Relaxed structures: MnAs

In MnAs, every As atom was replaced by P or Bi. Each began in the structure of MnAs, and the atoms and the lattice relaxed within its symmetry.

MnBi (Cmcm), spin-polarized, relaxed in PBEsol (VASP):
{"group": "Cmcm", "cell": {"a": 4.221, "b": 7.318, "c": 5.629}, "sites": [["Bi", "4c", 0, 0.3332, 0.25], ["Mn", "4a", 0, 0, 0]]}

MnP (Pnma), held on the lattice of MnAs, spin-polarized, relaxed in PBEsol (VASP):
{"group": "Pnma", "cell": {"a": 5.405, "b": 3.365, "c": 5.962}, "sites": [["Mn", "4c", 0.0005, 0.75, 0.802], ["P", "4c", 0.2003, 0.25, 0.5775]]}
